Relaxed structures from a DFT study of Ge on Al's site in AlF3 (R-3c)

They can include metastable forms and reference structures, such as a clean host or a free molecule. Learned potentials proposed many of the starting structures, and made any amorphous part.

A periodic cell (Al15F48Ge, charge +1), relaxed in DD-RSH-CAM:
64
Lattice="-4.884 -8.4593 0 -9.768 0 0 -4.884 -2.8198 -8.323" pbc="T T T"
F -14.398 -9.875 -7.284
F -9.431 -9.899 -7.304
F -16.003 -7.97 -7.281
F -11.104 -8.022 -7.307
F -13.552 -7.532 -7.285
F -8.677 -7.513 -7.262
F -11.933 -5.645 -7.263
F -7.037 -5.607 -7.308
F -13.622 -3.803 -7.306
F -8.687 -3.761 -7.263
F -11.162 -3.293 -7.312
F -6.247 -3.222 -7.308
Al -14.649 -8.46 -6.242
Al -9.773 -8.417 -6.213
Al -7.357 -4.257 -6.213
Al -12.167 -4.244 -6.213
F -15.744 -9.389 -5.198
F -10.851 -9.417 -5.235
F -13.295 -8.943 -5.201
F -8.421 -8.911 -5.192
F -14.906 -7.045 -5.199
F -10.095 -7.032 -5.198
F -13.271 -5.165 -5.189
F -8.393 -5.228 -5.195
F -10.807 -4.656 -5.196
F -5.95 -4.691 -5.237
F -12.496 -2.81 -5.236
F -7.599 -2.839 -5.193
Al -14.649 -5.639 -4.162
Al -9.766 -5.639 -4.163
Al -12.208 -1.41 -4.163
Al -7.324 -1.41 -4.163
F -7.035 -8.469 -3.09
F -11.933 -8.441 -3.132
F -13.582 -6.59 -3.088
F -8.724 -6.624 -3.13
F -11.139 -6.052 -3.131
F -6.261 -6.116 -3.137
F -9.435 -4.247 -3.128
F -4.625 -4.234 -3.126
F -11.11 -2.366 -3.133
F -6.237 -2.335 -3.123
F -8.68 -1.862 -3.09
F -3.788 -1.889 -3.127
Al -12.174 -7.021 -2.112
Al -7.366 -7.034 -2.112
Al -9.758 -2.864 -2.113
Al -4.882 -2.82 -2.084
F -10.845 -7.52 -1.063
F -7.599 -5.634 -1.063
F -10.854 -3.764 -1.062
F -13.284 -8.058 -1.018
F -8.369 -7.987 -1.014
F -5.91 -7.477 -1.02
F -12.496 -5.673 -1.017
F -5.98 -3.746 -1.04
F -8.428 -3.256 -1.018
F -3.529 -3.309 -1.043
F -10.1 -1.381 -1.022
F -5.134 -1.404 -1.041
Ge -14.65 -8.459 -0.001
Al -12.208 -4.23 -0.001
Al -7.324 -4.23 -0.001
Al -4.881 0 -0.001

A periodic cell (Al15F48Ge, net moment 1 μB), relaxed in DD-RSH-CAM:
64
Lattice="-4.884 -8.4593 0 -9.768 0 0 -4.884 -2.8198 -8.323" pbc="T T T"
F -14.395 -9.876 -7.276
F -16.005 -7.973 -7.277
F -11.102 -8.034 -7.321
F -13.553 -7.531 -7.279
F -7.025 -5.6 -7.321
F -11.172 -3.287 -7.324
F -9.314 -9.8 -7.193
F -8.674 -7.438 -7.237
F -11.87 -5.688 -7.234
F -13.595 -3.952 -7.193
F -8.756 -3.795 -7.235
F -6.391 -3.168 -7.194
Al -14.65 -8.46 -6.244
Al -9.759 -8.416 -6.211
Al -12.173 -4.258 -6.211
Al -7.365 -4.245 -6.211
F -15.749 -9.38 -5.205
F -10.857 -9.43 -5.241
F -13.301 -8.951 -5.208
F -14.896 -7.044 -5.209
F -10.118 -7.029 -5.195
F -8.385 -5.25 -5.194
F -5.937 -4.689 -5.242
F -10.792 -4.639 -5.195
F -12.501 -2.798 -5.243
F -8.42 -8.855 -5.12
F -13.222 -5.196 -5.117
F -7.654 -2.866 -5.12
Al -14.65 -5.64 -4.162
Al -9.766 -5.64 -4.162
Al -12.207 -1.41 -4.162
Al -7.324 -1.409 -4.162
F -11.876 -8.412 -3.206
F -6.311 -6.082 -3.208
F -11.113 -2.427 -3.206
F -7.032 -8.482 -3.083
F -13.594 -6.589 -3.084
F -8.739 -6.641 -3.129
F -11.147 -6.03 -3.131
F -9.413 -4.25 -3.129
F -4.635 -4.234 -3.118
F -6.23 -2.328 -3.119
F -8.674 -1.851 -3.085
F -3.783 -1.9 -3.121
Al -12.167 -7.035 -2.113
Al -7.356 -7.022 -2.113
Al -9.773 -2.862 -2.113
Al -4.882 -2.82 -2.082
F -13.138 -8.112 -1.13
F -10.775 -7.484 -1.091
F -5.937 -7.324 -1.131
F -7.663 -5.59 -1.092
F -10.857 -3.843 -1.089
F -10.221 -1.482 -1.131
F -8.36 -7.992 -1.002
F -12.507 -5.679 -1.004
F -5.979 -3.748 -1.046
F -3.527 -3.306 -1.048
F -8.429 -3.245 -1.004
F -5.136 -1.403 -1.049
Ge -14.65 -8.46 -0.005
Al -12.207 -4.23 -0.002
Al -7.324 -4.23 -0.002
Al -4.882 0 -0.001

A periodic cell (Al15F48Ge, charge -1), relaxed in DD-RSH-CAM:
64
Lattice="-4.884 -8.4593 0 -9.768 0 0 -4.884 -2.8198 -8.323" pbc="T T T"
F -11.094 -8.059 -7.351
F -7.008 -5.578 -7.351
F -11.199 -3.282 -7.353
F -14.398 -9.881 -7.265
F -16.008 -7.969 -7.266
F -13.547 -7.531 -7.269
F -8.673 -7.354 -7.203
F -11.795 -5.731 -7.2
F -8.83 -3.836 -7.199
F -9.14 -9.709 -7.091
F -13.607 -4.154 -7.084
F -6.56 -3.055 -7.087
Al -14.649 -8.459 -6.244
Al -9.747 -8.411 -6.202
Al -12.177 -4.272 -6.201
Al -7.375 -4.235 -6.2
F -10.866 -9.454 -5.26
F -5.913 -4.686 -5.26
F -12.516 -2.778 -5.263
F -15.76 -9.363 -5.215
F -13.31 -8.971 -5.217
F -14.874 -7.043 -5.216
F -10.164 -7.019 -5.2
F -8.371 -5.295 -5.199
F -10.76 -4.603 -5.199
F -8.429 -8.778 -5.02
F -13.148 -5.227 -5.012
F -7.719 -2.914 -5.014
Al -17.091 -9.868 -4.161
Al -14.648 -5.641 -4.161
Al -9.765 -5.64 -4.165
Al -7.326 -1.41 -4.16
F -11.81 -8.364 -3.313
F -6.383 -6.049 -3.313
F -11.104 -2.511 -3.316
F -7.012 -8.497 -3.062
F -8.771 -6.676 -3.131
F -13.616 -6.596 -3.061
F -11.16 -5.982 -3.132
F -9.365 -4.26 -3.131
F -4.655 -4.237 -3.106
F -6.223 -2.309 -3.106
F -3.77 -1.916 -3.11
F -8.672 -1.824 -3.063
Al -12.146 -7.046 -2.125
Al -7.356 -6.999 -2.124
Al -9.794 -2.873 -2.125
Al -4.882 -2.819 -2.078
F -12.933 -8.232 -1.225
F -5.933 -7.088 -1.228
F -10.435 -1.599 -1.231
F -10.681 -7.43 -1.131
F -7.753 -5.537 -1.131
F -10.858 -3.951 -1.13
F -5.988 -3.745 -1.055
F -3.524 -3.316 -1.058
F -5.128 -1.396 -1.058
F -8.322 -7.994 -0.97
F -12.526 -5.709 -0.973
F -8.446 -3.212 -0.974
Al -9.762 -8.457 -0.002
Al -12.207 -4.233 -0.002
Al -7.328 -4.227 -0.002
Ge -9.767 -0.004 -0.01
